Relaxed structures from a DFT study of interstitial Si in HfO2 (Pca21)

They can include metastable forms and reference structures, such as a clean host or a free molecule. Learned potentials proposed many of the starting structures, and made any amorphous part.

A periodic cell (Hf32O64Si, charge +4), relaxed in DD-RSH-CAM:
97
Lattice="10.4923 0 0 5.2462 -10.0601 0 5.2462 0 -10.1175" pbc="T T T"
Hf 10.694 -8.872 -10.065
Hf 18.594 -6.113 -10.113
Hf 13.177 -6.013 -10.098
Hf 10.662 -3.796 -10.105
Si 13.849 -8.702 -9.96
Hf 13.453 -1.244 -10.047
Hf 16.557 -8.832 -9.95
O 12.606 -9.654 -9.154
O 14.953 -9.782 -9.059
O 15.064 -0.163 -8.907
O 17.692 -10.017 -8.774
O 11.877 -5.159 -8.809
O 17.175 -5.17 -8.828
O 14.509 -4.951 -8.839
O 9.286 -4.791 -8.819
O 13.82 -7.482 -8.661
O 8.647 -7.264 -8.459
O 6.057 -2.76 -8.462
O 11.237 -2.741 -8.367
O 11.217 -7.824 -8.251
O 13.892 -2.312 -8.288
O 8.57 -2.107 -8.334
O 16.617 -7.763 -8.2
Hf 10.253 -6.208 -7.567
Hf 15.585 -6.18 -7.557
Hf 7.699 -3.832 -7.572
Hf 12.88 -3.847 -7.507
Hf 10.304 -1.167 -7.549
Hf 5.057 -1.388 -7.387
Hf 18.306 -8.666 -7.253
Hf 12.909 -8.653 -7.239
O 14.24 -9.955 -6.36
O 6.398 -0.103 -6.42
O 9.008 -10.016 -6.262
O 6.389 -5.213 -6.295
O 11.611 -5.219 -6.286
O 8.997 -4.89 -6.276
O 14.283 -4.889 -6.304
O 11.605 -0.105 -6.325
O 14.664 -7.409 -6.099
O 9.46 -7.422 -5.977
O 6.972 -2.784 -5.899
O 9.679 -2.242 -5.871
O 12.293 -2.86 -5.793
O 4.399 -2.277 -5.664
O 12.136 -7.773 -5.638
O 17.431 -7.799 -5.628
Hf 15.765 -8.899 -5.057
Hf 7.974 -1.23 -5.077
Hf 10.527 -8.944 -5.011
Hf 7.984 -6.172 -4.957
Hf 13.213 -6.154 -4.996
Hf 5.367 -3.896 -4.978
Hf 10.568 -3.865 -5.018
Hf 13.174 -1.247 -4.983
O 14.434 -9.919 -3.818
O 11.824 -5.263 -3.753
O 9.262 -4.913 -3.751
O 14.456 -4.866 -3.78
O 6.568 -0.234 -3.849
O 11.779 -0.204 -3.828
O 9.18 -9.908 -3.728
O 6.616 -5.194 -3.745
O 13.866 -7.267 -3.368
O 8.563 -2.238 -3.358
O 8.579 -7.258 -3.261
O 11.192 -2.848 -3.303
O 11.149 -7.96 -3.24
O 5.898 -7.9 -3.226
O 5.939 -2.851 -3.217
O 3.289 -2.177 -3.188
Hf 7.601 -8.937 -2.639
Hf 12.948 -8.939 -2.6
Hf 10.33 -6.292 -2.504
Hf 5.043 -6.218 -2.494
Hf 12.887 -3.878 -2.539
Hf 7.7 -3.832 -2.485
Hf 5.068 -1.185 -2.497
Hf 10.28 -1.183 -2.526
O 9.085 -4.964 -1.256
O 3.836 -4.81 -1.268
O 1.121 -0.193 -1.269
O 6.497 -0.202 -1.25
O 14.303 -9.88 -1.247
O 8.832 -9.831 -1.171
O 11.659 -5.265 -1.236
O 6.443 -5.198 -1.237
O 12.55 -7.73 -0.92
O 12.347 -2.936 -0.779
O 9.749 -2.305 -0.846
O 7.323 -7.881 -0.713
O 4.63 -7.163 -0.713
O 7.176 -2.871 -0.7
O 4.498 -2.146 -0.734
O 9.764 -7.587 -0.581
Hf 10.651 -3.909 0.001
Hf 2.741 -1.362 -0.018

A periodic cell (Hf32O64Si, charge +3, net moment 1 μB), relaxed in DD-RSH-CAM:
97
Lattice="10.4923 0 0 5.2462 -10.0601 0 5.2462 0 -10.1175" pbc="T T T"
Hf 10.707 -8.876 -10.073
Hf 18.597 -6.11 -10.113
Hf 13.168 -6.019 -10.101
Hf 10.661 -3.794 -10.114
Si 13.868 -8.718 -9.977
Hf 13.459 -1.244 -10.039
Hf 16.573 -8.826 -9.946
O 12.63 -9.637 -9.165
O 14.977 -9.818 -9.099
O 15.098 -0.18 -8.922
O 17.739 -9.989 -8.781
O 11.856 -5.154 -8.824
O 17.156 -5.176 -8.839
O 14.482 -4.938 -8.847
O 9.279 -4.78 -8.823
O 13.883 -7.507 -8.715
O 6.049 -2.764 -8.472
O 8.648 -7.242 -8.445
O 11.236 -2.733 -8.372
O 11.209 -7.821 -8.26
O 13.885 -2.301 -8.263
O 8.555 -2.111 -8.33
O 16.611 -7.763 -8.181
Hf 10.267 -6.19 -7.568
Hf 7.679 -3.846 -7.576
Hf 10.286 -1.162 -7.554
Hf 15.527 -6.189 -7.545
Hf 12.879 -3.862 -7.508
Hf 5.078 -1.383 -7.374
Hf 18.317 -8.656 -7.252
Hf 12.9 -8.527 -7.216
O 14.244 -9.918 -6.378
O 6.401 -0.095 -6.405
O 9.014 -10.009 -6.275
O 6.396 -5.228 -6.304
O 11.571 -5.173 -6.271
O 8.989 -4.878 -6.282
O 14.336 -4.797 -6.294
O 11.616 -0.118 -6.34
O 9.492 -7.408 -5.975
O 14.768 -7.391 -6.016
O 6.962 -2.771 -5.917
O 9.67 -2.218 -5.866
O 12.295 -2.86 -5.783
O 6.988 -7.838 -5.593
O 4.424 -2.236 -5.629
O 12.17 -7.865 -5.467
Hf 15.778 -8.92 -5.061
Hf 13.202 -6.162 -5.08
Hf 7.958 -1.194 -5.105
Hf 10.524 -8.961 -4.997
Hf 7.983 -6.171 -4.969
Hf 5.36 -3.899 -4.984
Hf 10.548 -3.848 -5.004
Hf 13.179 -1.249 -4.993
O 14.424 -9.918 -3.829
O 11.806 -5.275 -3.769
O 6.608 -5.2 -3.756
O 9.241 -4.91 -3.754
O 14.445 -4.866 -3.792
O 6.554 -0.259 -3.833
O 11.774 -0.222 -3.827
O 9.162 -9.917 -3.729
O 8.553 -2.24 -3.374
O 8.57 -7.257 -3.268
O 13.85 -7.252 -3.344
O 11.18 -2.857 -3.287
O 11.108 -8.003 -3.175
O 5.887 -7.914 -3.216
O 5.925 -2.866 -3.19
O 3.276 -2.185 -3.188
Hf 7.596 -8.937 -2.65
Hf 12.94 -8.925 -2.613
Hf 12.884 -3.898 -2.558
Hf 10.326 -6.301 -2.511
Hf 5.018 -6.226 -2.512
Hf 7.689 -3.829 -2.493
Hf 5.058 -1.185 -2.493
Hf 10.264 -1.182 -2.532
O 14.301 -9.885 -1.256
O 9.081 -4.974 -1.255
O 3.832 -4.812 -1.272
O 1.117 -0.202 -1.27
O 8.82 -9.848 -1.188
O 11.661 -5.275 -1.243
O 6.44 -5.201 -1.245
O 6.497 -0.212 -1.24
O 12.573 -7.734 -0.909
O 9.744 -2.31 -0.85
O 12.348 -2.947 -0.781
O 7.336 -7.889 -0.725
O 4.64 -7.158 -0.706
O 7.185 -2.877 -0.692
O 4.489 -2.15 -0.731
O 9.782 -7.614 -0.626
Hf 10.652 -3.917 -0.008
Hf 2.73 -1.366 -0.019

A periodic cell (Hf32O64Si, charge +2), relaxed in DD-RSH-CAM:
97
Lattice="10.4923 0 0 5.2462 -10.0601 0 5.2462 0 -10.1175" pbc="T T T"
Hf 10.657 -8.895 -10.097
Hf 10.641 -3.839 -10.1
Hf 13.279 -1.21 -10.083
Hf 8.054 -1.133 -10.099
Hf 13.242 -6.267 -10.05
Hf 15.961 -3.792 -10.014
Hf 18.635 -6.181 -9.946
O 14.54 -9.864 -8.856
O 19.763 -9.888 -8.854
O 14.55 -4.865 -8.921
O 6.658 -0.176 -8.858
O 11.904 -0.191 -8.859
O 11.916 -5.212 -8.821
O 17.199 -5.193 -8.762
O 9.329 -4.865 -8.806
O 11.22 -7.89 -8.311
O 16.487 -7.873 -8.35
O 13.828 -7.204 -8.262
O 5.994 -2.836 -8.291
O 11.222 -2.845 -8.325
O 8.601 -2.175 -8.322
O 13.853 -2.201 -8.328
O 8.616 -7.223 -8.237
Hf 12.946 -8.9 -7.565
Hf 18.181 -8.917 -7.584
Hf 15.585 -6.211 -7.618
Hf 12.938 -3.845 -7.59
Hf 5.074 -1.165 -7.575
Hf 10.337 -1.181 -7.594
Hf 10.362 -6.238 -7.51
Hf 7.738 -3.831 -7.532
O 14.344 -4.84 -6.367
O 9.082 -9.89 -6.344
O 14.34 -9.901 -6.33
O 6.44 -5.228 -6.316
O 11.725 -5.232 -6.279
O 9.09 -4.874 -6.317
O 6.473 -0.2 -6.347
O 11.71 -0.2 -6.335
O 12.375 -7.89 -5.775
O 17.62 -7.919 -5.785
O 15.026 -7.213 -5.784
O 7.141 -2.901 -5.756
O 12.38 -2.872 -5.791
O 4.513 -2.175 -5.799
O 9.782 -2.232 -5.8
O 9.748 -7.217 -5.719
Hf 10.637 -8.925 -5.086
Hf 15.894 -8.909 -5.066
Hf 7.926 -6.186 -5.145
Hf 13.324 -6.199 -5.13
Hf 5.36 -3.878 -5.06
Hf 8.05 -1.232 -5.104
Hf 13.265 -1.17 -5.086
Hf 10.683 -3.869 -5.022
O 6.632 -0.373 -3.853
O 14.513 -9.932 -3.818
O 9.191 -9.844 -3.826
O 6.575 -5.218 -3.8
O 12.059 -5.167 -3.773
O 14.533 -4.905 -3.797
O 9.062 -4.769 -3.837
O 11.856 -0.216 -3.804
O 5.831 -2.861 -3.25
O 3.313 -2.127 -3.291
O 11.157 -8.276 -3.214
O 5.842 -7.933 -3.242
O 13.597 -7.24 -3.201
O 8.336 -7.081 -3.201
O 11.192 -2.905 -3.241
O 8.549 -2.15 -3.234
Si 9.377 -5.928 -2.657
Hf 13.003 -9.191 -2.593
Hf 7.626 -8.927 -2.526
Hf 5.059 -6.209 -2.491
Hf 7.513 -3.744 -2.548
Hf 13.011 -3.735 -2.466
Hf 10.334 -1.236 -2.51
Hf 5.032 -1.118 -2.544
Hf 11.669 -6.613 -2.328
O 8.823 -4.987 -1.401
O 9.068 -9.862 -1.282
O 1.201 -0.173 -1.279
O 6.478 -0.204 -1.275
O 14.342 -9.946 -1.249
O 6.345 -5.2 -1.249
O 3.81 -4.859 -1.237
O 11.807 -5.088 -1.083
O 12.413 -7.828 -0.797
O 4.5 -2.183 -0.772
O 7.138 -7.901 -0.733
O 4.522 -7.22 -0.683
O 9.795 -7.2 -0.671
O 7.118 -2.854 -0.718
O 1.895 -2.752 -0.739
O 9.753 -2.247 -0.739
Hf 10.644 -8.87 -0.002

A periodic cell (Hf32O64Si, charge +1, net moment 1 μB), relaxed in DD-RSH-CAM:
97
Lattice="10.4923 0 0 5.2462 -10.0601 0 5.2462 0 -10.1175" pbc="T T T"
Hf 10.646 -8.89 -10.103
Hf 13.237 -6.256 -10.065
Hf 10.657 -3.834 -10.096
Hf 13.275 -1.2 -10.086
Hf 8.056 -1.13 -10.1
Hf 18.62 -6.129 -10.033
Hf 15.947 -3.784 -10.009
O 19.758 -9.886 -8.855
O 14.529 -4.852 -8.916
O 6.646 -0.174 -8.865
O 11.902 -0.187 -8.858
O 14.529 -9.856 -8.849
O 11.903 -5.207 -8.83
O 17.172 -5.199 -8.764
O 9.314 -4.844 -8.8
O 11.207 -7.89 -8.319
O 16.46 -7.891 -8.326
O 8.598 -7.221 -8.262
O 13.807 -7.189 -8.257
O 5.99 -2.834 -8.279
O 11.224 -2.834 -8.304
O 8.585 -2.167 -8.304
O 13.849 -2.2 -8.327
Hf 12.937 -8.898 -7.576
Hf 18.182 -8.895 -7.588
Hf 15.582 -6.209 -7.629
Hf 12.932 -3.85 -7.59
Hf 5.066 -1.163 -7.574
Hf 10.328 -1.172 -7.591
Hf 10.326 -6.239 -7.534
Hf 7.732 -3.85 -7.543
O 14.344 -4.838 -6.364
O 6.467 -0.204 -6.352
O 9.072 -9.896 -6.345
O 14.328 -9.899 -6.327
O 6.436 -5.236 -6.313
O 11.715 -5.236 -6.3
O 9.08 -4.879 -6.309
O 11.699 -0.2 -6.327
O 7.132 -7.922 -5.77
O 12.358 -7.891 -5.806
O 15.028 -7.217 -5.802
O 12.387 -2.875 -5.786
O 4.515 -2.176 -5.789
O 9.785 -2.237 -5.799
O 9.737 -7.225 -5.729
O 7.139 -2.914 -5.749
Hf 10.636 -8.927 -5.087
Hf 15.887 -8.904 -5.059
Hf 7.927 -6.187 -5.125
Hf 13.317 -6.217 -5.149
Hf 5.358 -3.886 -5.052
Hf 8.051 -1.246 -5.106
Hf 13.261 -1.173 -5.074
Hf 10.689 -3.881 -5.026
O 6.625 -0.403 -3.86
O 14.526 -9.963 -3.822
O 9.192 -9.851 -3.824
O 6.572 -5.216 -3.804
O 12.056 -5.181 -3.802
O 14.517 -4.913 -3.792
O 9.082 -4.779 -3.831
O 11.861 -0.21 -3.8
O 13.636 -7.324 -3.301
O 11.191 -2.909 -3.251
O 3.31 -2.142 -3.274
O 11.184 -8.28 -3.24
O 5.856 -7.917 -3.242
O 8.37 -7.075 -3.177
O 5.83 -2.876 -3.232
O 8.55 -2.168 -3.232
Hf 12.995 -9.209 -2.612
Si 9.436 -5.926 -2.634
Hf 7.627 -8.915 -2.523
Hf 5.013 -6.21 -2.474
Hf 7.521 -3.772 -2.546
Hf 13.007 -3.782 -2.463
Hf 10.342 -1.245 -2.509
Hf 5.026 -1.132 -2.535
Hf 11.755 -6.632 -2.313
O 8.863 -4.968 -1.388
O 14.343 -9.939 -1.252
O 9.067 -9.848 -1.285
O 6.377 -5.221 -1.252
O 1.196 -0.161 -1.285
O 6.479 -0.222 -1.28
O 3.903 -4.704 -1.199
O 11.787 -5.044 -1.071
O 12.404 -7.871 -0.773
O 7.139 -7.907 -0.72
O 4.529 -7.2 -0.692
O 7.134 -2.861 -0.716
O 1.89 -2.728 -0.743
O 9.752 -2.23 -0.734
O 4.538 -2.12 -0.716
O 9.788 -7.2 -0.642
Hf 10.643 -8.874 -0.002

A periodic cell (Hf32O64Si), relaxed in DD-RSH-CAM:
97
Lattice="10.4923 0 0 5.2462 -10.0601 0 5.2462 0 -10.1175" pbc="T T T"
Hf 10.667 -8.991 -10.056
Hf 16.01 -8.786 -10.056
Hf 18.573 -6.203 -10.109
Hf 13.268 -1.182 -10.1
Hf 13.38 -6.127 -10.03
Hf 7.943 -1.233 -10.009
O 14.567 -9.978 -8.879
O 17.16 -5.253 -8.868
O 11.894 -5.203 -8.867
O 9.291 -4.859 -8.857
O 11.933 -0.154 -8.855
O 19.743 -9.892 -8.837
O 14.532 -4.83 -8.843
O 6.482 -0.458 -8.725
O 11.163 -7.928 -8.311
O 8.567 -7.204 -8.3
O 5.909 -2.972 -8.257
O 11.206 -2.859 -8.333
O 8.562 -2.234 -8.291
O 13.796 -2.196 -8.299
O 16.423 -7.89 -8.245
O 13.721 -6.995 -7.935
Hf 12.876 -8.886 -7.567
Hf 18.217 -8.902 -7.554
Hf 10.322 -6.211 -7.59
Hf 7.677 -3.899 -7.572
Hf 12.935 -3.891 -7.57
Hf 10.33 -1.209 -7.582
Hf 15.557 -6.194 -7.522
Hf 5.031 -1.251 -7.539
O 11.691 -0.204 -6.362
O 9.06 -9.922 -6.296
O 14.304 -9.885 -6.35
O 6.477 -5.241 -6.296
O 11.697 -5.22 -6.329
O 9.09 -4.868 -6.33
O 14.352 -4.801 -6.282
O 6.434 -0.172 -6.285
O 9.782 -7.232 -5.822
O 7.148 -2.873 -5.774
O 12.383 -2.873 -5.8
O 9.774 -2.179 -5.78
O 7.177 -7.94 -5.746
O 12.386 -7.912 -5.731
O 15.072 -7.175 -5.703
O 4.533 -2.203 -5.714
Hf 15.861 -8.925 -5.114
Hf 8.052 -6.222 -5.066
Hf 13.304 -6.227 -5.067
Hf 10.649 -3.866 -5.052
Hf 8.016 -1.185 -5.06
Hf 13.278 -1.236 -5.057
Hf 10.653 -8.89 -5.022
Hf 5.422 -3.891 -5.03
O 11.847 -0.242 -3.877
O 9.265 -9.914 -3.757
O 14.505 -9.888 -3.806
O 6.674 -5.234 -3.776
O 11.921 -5.215 -3.821
O 9.274 -4.854 -3.802
O 14.544 -4.872 -3.764
O 6.647 -0.209 -3.776
O 5.931 -7.907 -3.349
O 8.636 -7.249 -3.347
O 11.199 -2.881 -3.253
O 8.561 -2.191 -3.263
O 11.216 -7.898 -3.243
O 13.823 -7.207 -3.227
O 5.948 -2.866 -3.239
O 3.321 -2.178 -3.239
Hf 7.629 -8.9 -2.777
Hf 10.365 -6.193 -2.55
Hf 12.949 -8.901 -2.525
Hf 5.102 -6.243 -2.497
Hf 7.705 -3.877 -2.516
Hf 12.957 -3.883 -2.529
Hf 5.096 -1.229 -2.516
Hf 10.29 -1.208 -2.529
O 14.297 -9.923 -1.266
O 6.473 -5.186 -1.255
O 11.764 -5.201 -1.3
O 3.87 -4.85 -1.257
O 9.109 -4.797 -1.262
O 1.185 -0.178 -1.339
O 6.399 -0.154 -1.259
O 8.948 -9.623 -1.179
O 7.175 -7.739 -1.057
O 12.474 -7.895 -0.706
O 4.59 -7.249 -0.703
O 9.978 -7.018 -0.744
O 1.894 -2.877 -0.722
O 7.125 -2.826 -0.749
O 9.784 -2.18 -0.705
O 4.49 -2.119 -0.731
Si 8.13 -8.671 -0.024
Hf 10.684 -3.875 -0.003
Hf 5.41 -3.842 -0.009

A periodic cell (Hf32O64Si, charge -1, net moment 1 μB), relaxed in DD-RSH-CAM:
97
Lattice="10.4923 0 0 5.2462 -10.0601 0 5.2462 0 -10.1175" pbc="T T T"
Hf 15.989 -8.789 -10.054
Si 13.418 -8.724 -10.114
Hf 18.571 -6.207 -10.113
Hf 13.264 -1.167 -10.11
Hf 10.718 -8.995 -10.048
Hf 13.399 -6.199 -9.981
Hf 7.946 -1.218 -10.026
O 19.735 -9.884 -8.857
O 11.89 -5.227 -8.862
O 17.158 -5.248 -8.872
O 9.284 -4.854 -8.858
O 14.548 -9.977 -8.835
O 14.531 -4.826 -8.838
O 11.916 -0.175 -8.846
O 6.466 -0.453 -8.743
O 8.55 -7.193 -8.294
O 5.904 -2.969 -8.26
O 11.2 -2.877 -8.325
O 8.56 -2.229 -8.279
O 13.79 -2.193 -8.298
O 11.115 -7.95 -8.239
O 16.419 -7.888 -8.245
O 13.731 -6.975 -7.908
Hf 12.879 -8.857 -7.552
Hf 18.209 -8.904 -7.57
Hf 10.313 -6.207 -7.586
Hf 7.675 -3.889 -7.578
Hf 12.934 -3.896 -7.578
Hf 5.025 -1.24 -7.552
Hf 10.325 -1.216 -7.578
Hf 15.57 -6.182 -7.519
O 11.693 -0.2 -6.364
O 9.058 -9.917 -6.323
O 14.311 -9.878 -6.33
O 6.479 -5.23 -6.291
O 11.7 -5.222 -6.327
O 9.086 -4.86 -6.33
O 14.357 -4.789 -6.277
O 6.433 -0.173 -6.285
O 7.179 -7.935 -5.755
O 9.781 -7.216 -5.807
O 7.148 -2.866 -5.773
O 12.382 -2.873 -5.806
O 9.773 -2.178 -5.769
O 12.394 -7.897 -5.704
O 15.082 -7.165 -5.695
O 4.534 -2.197 -5.723
Hf 15.866 -8.922 -5.111
Hf 8.051 -6.221 -5.062
Hf 13.315 -6.214 -5.058
Hf 10.65 -3.868 -5.053
Hf 8.012 -1.176 -5.057
Hf 13.278 -1.228 -5.077
Hf 10.658 -8.881 -5.033
Hf 5.424 -3.876 -5.018
O 11.845 -0.246 -3.891
O 9.265 -9.915 -3.815
O 14.505 -9.887 -3.805
O 6.676 -5.231 -3.773
O 11.925 -5.209 -3.82
O 9.272 -4.851 -3.806
O 14.549 -4.87 -3.761
O 6.643 -0.201 -3.778
O 5.935 -7.908 -3.345
O 8.635 -7.25 -3.348
O 11.191 -2.882 -3.262
O 3.313 -2.174 -3.255
O 8.547 -2.19 -3.261
O 11.208 -7.899 -3.239
O 13.827 -7.204 -3.221
O 5.937 -2.857 -3.229
Hf 7.647 -8.92 -2.782
Hf 12.947 -8.896 -2.521
Hf 5.11 -6.245 -2.491
Hf 10.357 -6.188 -2.543
Hf 7.7 -3.879 -2.498
Hf 12.954 -3.872 -2.522
Hf 5.072 -1.195 -2.508
Hf 10.285 -1.207 -2.534
O 1.17 -0.196 -1.367
O 14.3 -9.918 -1.274
O 8.998 -9.724 -1.293
O 6.461 -5.189 -1.256
O 11.766 -5.194 -1.304
O 3.862 -4.858 -1.258
O 9.105 -4.795 -1.266
O 6.421 -0.165 -1.259
O 7.222 -7.781 -1.071
O 12.474 -7.878 -0.727
O 4.615 -7.246 -0.685
O 9.996 -6.985 -0.736
O 12.361 -2.871 -0.745
O 7.129 -2.833 -0.732
O 9.771 -2.18 -0.708
O 4.495 -2.144 -0.733
Hf 5.41 -3.851 -0.012
Hf 10.674 -3.876 -0.015

A periodic cell (Hf32O64Si, charge -2), relaxed in DD-RSH-CAM:
97
Lattice="10.4923 0 0 5.2462 -10.0601 0 5.2462 0 -10.1175" pbc="T T T"
Hf 10.58 -3.808 -10.086
Hf 15.914 -3.841 -10.079
Hf 13.267 -1.222 -10.092
Hf 13.371 -6.17 -9.95
Hf 9.955 -8.592 -9.723
O 11.826 -0.23 -8.875
O 14.533 -9.894 -8.846
O 11.865 -5.243 -8.814
O 17.141 -5.242 -8.795
O 9.227 -4.868 -8.824
O 14.555 -4.838 -8.785
O 6.518 -0.283 -8.837
O 19.557 -10.04 -8.673
O 8.646 -7.346 -8.467
O 16.422 -7.9 -8.28
O 11.176 -2.89 -8.263
O 13.812 -2.268 -8.302
O 8.562 -2.183 -8.295
O 5.92 -2.908 -8.244
O 13.807 -7.077 -8.036
O 11.014 -7.973 -7.927
Hf 12.887 -8.858 -7.639
Hf 7.679 -3.829 -7.562
Hf 10.27 -1.203 -7.591
Hf 18.085 -8.942 -7.538
Hf 15.589 -6.206 -7.495
Hf 10.317 -6.143 -7.504
Hf 12.936 -3.885 -7.534
Hf 5.083 -1.212 -7.534
O 11.675 -0.198 -6.382
O 9.059 -9.865 -6.268
O 14.295 -9.879 -6.333
O 6.455 -5.189 -6.265
O 11.689 -5.214 -6.268
O 9.064 -4.84 -6.298
O 14.321 -4.831 -6.254
O 6.439 -0.18 -6.296
O 7.138 -7.862 -5.843
O 9.779 -7.159 -5.777
O 12.394 -2.868 -5.762
O 7.16 -2.839 -5.775
O 4.549 -2.203 -5.77
O 12.434 -7.904 -5.671
O 15.067 -7.173 -5.699
O 9.779 -2.173 -5.75
Hf 15.881 -8.914 -5.078
Hf 10.653 -8.847 -5.05
Hf 8.061 -6.237 -5.02
Hf 13.323 -6.228 -4.981
Hf 5.418 -3.86 -4.999
Hf 10.66 -3.846 -4.998
Hf 8.027 -1.168 -5.04
Hf 13.307 -1.201 -5.048
O 11.881 -0.179 -3.948
O 9.317 -9.966 -3.818
O 14.521 -9.877 -3.767
O 9.297 -4.877 -3.759
O 6.67 -0.169 -3.788
O 6.731 -5.235 -3.742
O 11.938 -5.208 -3.75
O 14.606 -4.893 -3.743
O 5.971 -7.926 -3.365
O 8.76 -7.35 -3.446
O 6.005 -2.853 -3.263
O 3.386 -2.237 -3.302
O 11.262 -7.894 -3.189
O 13.877 -7.211 -3.193
O 11.187 -2.883 -3.232
O 8.577 -2.187 -3.244
Hf 7.711 -8.975 -2.598
Hf 12.982 -8.893 -2.518
Hf 5.212 -6.248 -2.499
Hf 10.296 -6.242 -2.49
Hf 7.703 -3.852 -2.467
Hf 12.949 -3.821 -2.474
Hf 5.127 -1.167 -2.533
Hf 10.349 -1.181 -2.496
O 1.573 -0.731 -1.643
O 9.33 -9.818 -1.353
O 7.333 -7.23 -1.423
O 6.337 -5.002 -1.263
O 6.577 -0.223 -1.276
O 14.402 -9.843 -1.171
O 11.685 -5.237 -1.245
O 3.787 -4.766 -1.235
O 9.096 -4.828 -1.229
O 12.477 -7.916 -0.678
O 4.494 -7.007 -0.733
O 7.14 -2.845 -0.674
O 9.778 -2.174 -0.707
O 4.521 -2.132 -0.741
O 9.868 -7.161 -0.617
O 1.936 -2.968 -0.577
Si 7.075 -8.477 -0.222
Hf 10.691 -8.922 -0.012
Hf 13.215 -6.097 -0.029
Hf 2.775 -1.059 -0.048

A periodic cell (Hf32O64Si, charge -3, net moment 1 μB), relaxed in DD-RSH-CAM:
97
Lattice="10.4923 0 0 5.2462 -10.0601 0 5.2462 0 -10.1175" pbc="T T T"
Hf 15.948 -8.925 -10.058
Hf 15.917 -3.851 -10.087
Hf 10.588 -3.821 -10.107
Hf 13.281 -1.221 -10.083
Hf 13.336 -6.086 -9.97
Hf 10.033 -8.568 -9.791
O 9.202 -4.86 -8.864
O 14.546 -9.921 -8.798
O 11.854 -5.175 -8.831
O 17.124 -5.248 -8.826
O 14.526 -4.806 -8.758
O 11.86 -0.221 -8.847
O 19.615 -9.993 -8.7
O 6.549 -0.402 -8.738
O 8.656 -7.352 -8.535
O 11.16 -2.872 -8.289
O 8.56 -2.197 -8.272
O 13.786 -2.224 -8.281
O 16.425 -7.94 -8.202
O 5.886 -2.937 -8.212
O 11.051 -7.939 -8.041
O 13.735 -7.064 -7.975
Hf 12.848 -8.891 -7.613
Hf 10.314 -6.123 -7.583
Hf 7.651 -3.829 -7.577
Hf 18.122 -8.94 -7.53
Hf 15.547 -6.232 -7.533
Hf 12.928 -3.862 -7.527
Hf 5.082 -1.199 -7.504
Hf 10.272 -1.219 -7.545
O 11.66 -0.186 -6.361
O 14.269 -9.868 -6.294
O 6.447 -5.21 -6.303
O 11.663 -5.206 -6.316
O 9.058 -4.819 -6.311
O 14.314 -4.82 -6.26
O 9.019 -9.877 -6.236
O 6.394 -0.157 -6.241
O 9.732 -7.172 -5.973
O 17.603 -7.861 -5.851
O 12.351 -2.856 -5.777
O 7.144 -2.835 -5.771
O 4.521 -2.226 -5.758
O 15.065 -7.171 -5.692
O 9.763 -2.171 -5.72
O 12.337 -7.885 -5.616
Hf 15.882 -8.907 -5.069
Hf 8.061 -6.238 -5.093
Hf 13.296 -6.223 -5.026
Hf 5.418 -3.88 -5.029
Hf 10.652 -3.881 -4.974
Hf 13.295 -1.227 -5.021
Hf 7.994 -1.146 -5.021
Hf 10.534 -8.744 -4.929
O 12.026 -5.101 -3.865
O 11.865 -0.188 -3.928
O 8.917 -7.631 -3.817
O 6.728 -5.239 -3.786
O 14.622 -4.9 -3.766
O 4.086 -0.016 -3.789
O 14.523 -9.877 -3.749
O 9.281 -4.987 -3.732
O 6.669 -0.153 -3.74
O 6.024 -7.884 -3.331
O 5.99 -2.88 -3.25
O 3.362 -2.269 -3.279
O 13.85 -7.218 -3.236
O 11.158 -2.87 -3.219
O 8.566 -2.207 -3.232
O 11.22 -7.89 -3.052
Hf 7.739 -8.961 -2.623
Hf 12.969 -8.888 -2.491
Hf 5.145 -6.221 -2.547
Hf 7.699 -3.879 -2.486
Hf 12.915 -3.847 -2.491
Hf 5.138 -1.192 -2.49
Hf 10.35 -1.167 -2.483
Hf 10.004 -6.418 -2.308
O 8.094 -7.005 -1.752
O 1.565 -0.661 -1.6
O 9.352 -9.775 -1.328
O 11.651 -5.265 -1.315
O 3.795 -4.765 -1.267
O 14.406 -9.844 -1.181
O 6.37 -5.113 -1.25
O 9.118 -4.722 -1.189
O 6.586 -0.251 -1.239
O 4.407 -7.04 -0.817
O 7.13 -2.862 -0.69
O 4.509 -2.127 -0.709
O 9.789 -2.147 -0.679
O 12.472 -7.956 -0.648
O 1.924 -2.969 -0.573
O 10.01 -7.048 -0.286
Si 7.214 -8.4 -0.221
Hf 13.169 -6.111 -0.074
Hf 2.763 -1.046 -0.004
